Relaxed structures: SnSi7

Biaxial strain was applied to SnSi7 in the (0001) plane. Positive strain is tensile. The atoms and the rest of the lattice relaxed, so that the only stress is the imposed one.

SnSi7 (R3), relaxed in optPBE-vdW (VASP):
{"group": "R3", "cell": {"a": 9.795, "c": 5.859}, "sites": [["Si", "3a", 0, 0, 0.7384], ["Si", "9b", 0.0272, 0.2632, 0.7699], ["Si", "9b", 0.0914, 0.7091, 0.8885], ["Sn", "3a", 0, 0, 0.2863]]}

SnSi7 (R3), relaxed in MS2 (VASP):
{"group": "R3", "cell": {"a": 9.635, "c": 5.798}, "sites": [["Si", "3a", 0, 0, 0.7353], ["Si", "9b", 0.0268, 0.263, 0.7716], ["Si", "9b", 0.0908, 0.7082, 0.8878], ["Sn", "3a", 0, 0, 0.2865]]}

SnSi7 (R3), relaxed in HSE06 (VASP):
{"group": "R3", "cell": {"a": 9.637, "c": 5.812}, "sites": [["Si", "3a", 0, 0, 0.7358], ["Si", "9b", 0.0268, 0.263, 0.7713], ["Si", "9b", 0.0913, 0.7078, 0.8868], ["Sn", "3a", 0, 0, 0.2899]]}

SnSi7 (R3), relaxed in SCAN0 (VASP):
{"group": "R3", "cell": {"a": 9.614, "c": 5.791}, "sites": [["Si", "3a", 0, 0, 0.7313], ["Si", "9b", 0.0281, 0.2634, 0.7723], ["Si", "9b", 0.0914, 0.7077, 0.8882], ["Sn", "3a", 0, 0, 0.2871]]}

SnSi7 (R3), +1.5% biaxial strain in the (0001) plane, relaxed in r2SCAN (VASP):
{"group": "R3", "cell": {"a": 9.844, "c": 5.747}, "sites": [["Si", "3a", 0, 0, 0.7397], ["Si", "9b", 0.0296, 0.2638, 0.7684], ["Si", "9b", 0.0929, 0.7103, 0.8913], ["Sn", "3a", 0, 0, 0.2813]]}

SnSi7 (R3), +1.5% biaxial strain in the (0001) plane, relaxed in PBEsol (Quantum ESPRESSO):
{"group": "R3", "cell": {"a": 9.787, "c": 5.691}, "sites": [["Si", "3a", 0, 0, 0.7503], ["Si", "9b", 0.0252, 0.2608, 0.7629], ["Si", "9b", 0.0939, 0.713, 0.8943], ["Sn", "3a", 0, 0, 0.2779]]}

SnSi7 (R3), +1.5% biaxial strain in the (0001) plane, relaxed in LDA (VASP):
{"group": "R3", "cell": {"a": 9.748, "c": 5.674}, "sites": [["Si", "3a", 0, 0, 0.7478], ["Si", "9b", 0.0257, 0.2612, 0.7635], ["Si", "9b", 0.094, 0.7124, 0.8945], ["Sn", "3a", 0, 0, 0.2782]]}

SnSi7 (R3), +1.5% biaxial strain in the (0001) plane, relaxed in optPBE-vdW (VASP):
{"group": "R3", "cell": {"a": 9.942, "c": 5.801}, "sites": [["Si", "3a", 0, 0, 0.7406], ["Si", "9b", 0.0291, 0.2636, 0.7685], ["Si", "9b", 0.0927, 0.7107, 0.8909], ["Sn", "3a", 0, 0, 0.2812]]}

SnSi7 (R3), +1.5% biaxial strain in the (0001) plane, relaxed in MS2 (VASP):
{"group": "R3", "cell": {"a": 9.779, "c": 5.734}, "sites": [["Si", "3a", 0, 0, 0.7395], ["Si", "9b", 0.0288, 0.2631, 0.7684], ["Si", "9b", 0.0924, 0.7099, 0.8916], ["Sn", "3a", 0, 0, 0.2805]]}

SnSi7 (R3), +1.5% biaxial strain in the (0001) plane, relaxed in HSE06 (VASP):
{"group": "R3", "cell": {"a": 9.781, "c": 5.75}, "sites": [["Si", "3a", 0, 0, 0.739], ["Si", "9b", 0.0286, 0.2632, 0.7691], ["Si", "9b", 0.0929, 0.7096, 0.8898], ["Sn", "3a", 0, 0, 0.2842]]}

SnSi7 (R3), +1.5% biaxial strain in the (0001) plane, relaxed in SCAN0 (VASP):
{"group": "R3", "cell": {"a": 9.755, "c": 5.734}, "sites": [["Si", "3a", 0, 0, 0.7352], ["Si", "9b", 0.0296, 0.2639, 0.7704], ["Si", "9b", 0.093, 0.7095, 0.8902], ["Sn", "3a", 0, 0, 0.2831]]}

SnSi7 (R3), +3% biaxial strain in the (0001) plane, relaxed in r2SCAN (VASP):
{"group": "R3", "cell": {"a": 9.989, "c": 5.699}, "sites": [["Si", "3a", 0, 0, 0.7421], ["Si", "9b", 0.0315, 0.2645, 0.7675], ["Si", "9b", 0.094, 0.7113, 0.893], ["Sn", "3a", 0, 0, 0.2764]]}

SnSi7 (R3), +3% biaxial strain in the (0001) plane, relaxed in PBEsol (Quantum ESPRESSO):
{"group": "R3", "cell": {"a": 9.932, "c": 5.605}, "sites": [["Si", "3a", 0, 0, 0.7587], ["Si", "9b", 0.0278, 0.261, 0.7571], ["Si", "9b", 0.0959, 0.7153, 0.9026], ["Sn", "3a", 0, 0, 0.262]]}

SnSi7 (R3), +3% biaxial strain in the (0001) plane, relaxed in LDA (VASP):
{"group": "R3", "cell": {"a": 9.892, "c": 5.622}, "sites": [["Si", "3a", 0, 0, 0.7501], ["Si", "9b", 0.0282, 0.2619, 0.7621], ["Si", "9b", 0.0952, 0.7134, 0.8972], ["Sn", "3a", 0, 0, 0.2722]]}

SnSi7 (R3), +3% biaxial strain in the (0001) plane, relaxed in optPBE-vdW (VASP):
{"group": "R3", "cell": {"a": 10.089, "c": 5.751}, "sites": [["Si", "3a", 0, 0, 0.7432], ["Si", "9b", 0.0311, 0.2643, 0.7671], ["Si", "9b", 0.0937, 0.7119, 0.8931], ["Sn", "3a", 0, 0, 0.2762]]}

SnSi7 (R3), +3% biaxial strain in the (0001) plane, relaxed in MS2 (VASP):
{"group": "R3", "cell": {"a": 9.923, "c": 5.677}, "sites": [["Si", "3a", 0, 0, 0.7408], ["Si", "9b", 0.0304, 0.2636, 0.7677], ["Si", "9b", 0.0937, 0.7116, 0.8937], ["Sn", "3a", 0, 0, 0.2752]]}

SnSi7 (R3), +3% biaxial strain in the (0001) plane, relaxed in HSE06 (VASP):
{"group": "R3", "cell": {"a": 9.925, "c": 5.701}, "sites": [["Si", "3a", 0, 0, 0.7402], ["Si", "9b", 0.0305, 0.2638, 0.7685], ["Si", "9b", 0.094, 0.7109, 0.8915], ["Sn", "3a", 0, 0, 0.2798]]}

SnSi7 (R3), +3% biaxial strain in the (0001) plane, relaxed in SCAN0 (VASP):
{"group": "R3", "cell": {"a": 9.899, "c": 5.693}, "sites": [["Si", "3a", 0, 0, 0.737], ["Si", "9b", 0.0316, 0.2646, 0.7697], ["Si", "9b", 0.094, 0.7104, 0.8912], ["Sn", "3a", 0, 0, 0.2801]]}

SnSi7 (R3), +4.5% biaxial strain in the (0001) plane, relaxed in r2SCAN (VASP):
{"group": "R3", "cell": {"a": 10.134, "c": 5.65}, "sites": [["Si", "3a", 0, 0, 0.7446], ["Si", "9b", 0.0334, 0.2653, 0.7668], ["Si", "9b", 0.0948, 0.7123, 0.8945], ["Sn", "3a", 0, 0, 0.2715]]}

SnSi7 (R3), +4.5% biaxial strain in the (0001) plane, relaxed in PBEsol (Quantum ESPRESSO):
{"group": "R3", "cell": {"a": 10.077, "c": 5.566}, "sites": [["Si", "3a", 0, 0, 0.7558], ["Si", "9b", 0.0299, 0.2621, 0.7591], ["Si", "9b", 0.0965, 0.7158, 0.9017], ["Sn", "3a", 0, 0, 0.2618]]}

SnSi7 (R3), +4.5% biaxial strain in the (0001) plane, relaxed in LDA (VASP):
{"group": "R3", "cell": {"a": 10.036, "c": 5.547}, "sites": [["Si", "3a", 0, 0, 0.7553], ["Si", "9b", 0.0304, 0.2624, 0.759], ["Si", "9b", 0.0967, 0.7152, 0.9021], ["Sn", "3a", 0, 0, 0.2614]]}

SnSi7 (R3), +4.5% biaxial strain in the (0001) plane, relaxed in optPBE-vdW (VASP):
{"group": "R3", "cell": {"a": 10.236, "c": 5.669}, "sites": [["Si", "3a", 0, 0, 0.7511], ["Si", "9b", 0.0327, 0.2648, 0.7637], ["Si", "9b", 0.0951, 0.7141, 0.8976], ["Sn", "3a", 0, 0, 0.265]]}

SnSi7 (R3), +4.5% biaxial strain in the (0001) plane, relaxed in MS2 (VASP):
{"group": "R3", "cell": {"a": 10.068, "c": 5.626}, "sites": [["Si", "3a", 0, 0, 0.7432], ["Si", "9b", 0.0325, 0.2644, 0.7662], ["Si", "9b", 0.0947, 0.7126, 0.8959], ["Sn", "3a", 0, 0, 0.2702]]}

SnSi7 (R3), +4.5% biaxial strain in the (0001) plane, relaxed in HSE06 (VASP):
{"group": "R3", "cell": {"a": 10.07, "c": 5.651}, "sites": [["Si", "3a", 0, 0, 0.7425], ["Si", "9b", 0.0325, 0.2646, 0.7673], ["Si", "9b", 0.0949, 0.7119, 0.8936], ["Sn", "3a", 0, 0, 0.2749]]}

SnSi7 (R3), +4.5% biaxial strain in the (0001) plane, relaxed in SCAN0 (VASP):
{"group": "R3", "cell": {"a": 10.044, "c": 5.646}, "sites": [["Si", "3a", 0, 0, 0.7388], ["Si", "9b", 0.0334, 0.2653, 0.7691], ["Si", "9b", 0.0949, 0.7114, 0.8927], ["Sn", "3a", 0, 0, 0.2755]]}

SnSi7 (R3), +4.5% biaxial strain in the (0001) plane, other dimensions held, relaxed in r2SCAN (VASP):
{"group": "R3", "cell": {"a": 10.134, "c": 5.808}, "sites": [["Si", "3a", 0, 0, 0.7369], ["Si", "9b", 0.0334, 0.2661, 0.7715], ["Si", "9b", 0.0934, 0.7106, 0.8896], ["Sn", "3a", 0, 0, 0.2799]]}

SnSi7 (R3), +4.5% biaxial strain in the (0001) plane, other dimensions held, relaxed in PBEsol (Quantum ESPRESSO):
{"group": "R3", "cell": {"a": 10.077, "c": 5.746}, "sites": [["Si", "3a", 0, 0, 0.7462], ["Si", "9b", 0.03, 0.2635, 0.7673], ["Si", "9b", 0.094, 0.7124, 0.8924], ["Sn", "3a", 0, 0, 0.2748]]}

SnSi7 (R3), +4.5% biaxial strain in the (0001) plane, other dimensions held, relaxed in LDA (VASP):
{"group": "R3", "cell": {"a": 10.036, "c": 5.732}, "sites": [["Si", "3a", 0, 0, 0.7442], ["Si", "9b", 0.0304, 0.2638, 0.7675], ["Si", "9b", 0.0942, 0.7119, 0.8924], ["Sn", "3a", 0, 0, 0.2761]]}

SnSi7 (R3), +4.5% biaxial strain in the (0001) plane, other dimensions held, relaxed in optPBE-vdW (VASP):
{"group": "R3", "cell": {"a": 10.236, "c": 5.859}, "sites": [["Si", "3a", 0, 0, 0.7381], ["Si", "9b", 0.033, 0.2659, 0.7713], ["Si", "9b", 0.0931, 0.7111, 0.8895], ["Sn", "3a", 0, 0, 0.2797]]}

SnSi7 (R3), +4.5% biaxial strain in the (0001) plane, other dimensions held, relaxed in MS2 (VASP):
{"group": "R3", "cell": {"a": 10.068, "c": 5.799}, "sites": [["Si", "3a", 0, 0, 0.7345], ["Si", "9b", 0.0325, 0.2654, 0.7724], ["Si", "9b", 0.0929, 0.7105, 0.8896], ["Sn", "3a", 0, 0, 0.2795]]}

SnSi7 (R3), +4.5% biaxial strain in the (0001) plane, other dimensions held, relaxed in HSE06 (VASP):
{"group": "R3", "cell": {"a": 10.07, "c": 5.813}, "sites": [["Si", "3a", 0, 0, 0.7348], ["Si", "9b", 0.0324, 0.2654, 0.7726], ["Si", "9b", 0.0934, 0.7101, 0.8881], ["Sn", "3a", 0, 0, 0.2831]]}

SnSi7 (R3), +4.5% biaxial strain in the (0001) plane, other dimensions held, relaxed in SCAN0 (VASP):
{"group": "R3", "cell": {"a": 10.044, "c": 5.796}, "sites": [["Si", "3a", 0, 0, 0.732], ["Si", "9b", 0.0333, 0.266, 0.7727], ["Si", "9b", 0.0936, 0.7102, 0.8892], ["Sn", "3a", 0, 0, 0.2824]]}
